Relaxed structures: Cu

In pure Cu, one Cu atom in 27 was replaced by Al or Pd. All runs used one cell of 27 atoms, in which the atoms and the lattice relaxed.

Al substituting for Cu in Cu (Fm-3m), 1 in 27, relaxed in PBE (VASP):
{"group": "Fm-3m", "cell": {"a": 10.927}, "sites": [["Al", "4a", 0, 0, 0], ["Cu", "24e", 0, 0, 0.3338], ["Cu", "32f", 0.1668, 0.1668, 0.3332], ["Cu", "48h", 0, 0.1671, 0.1671]]}
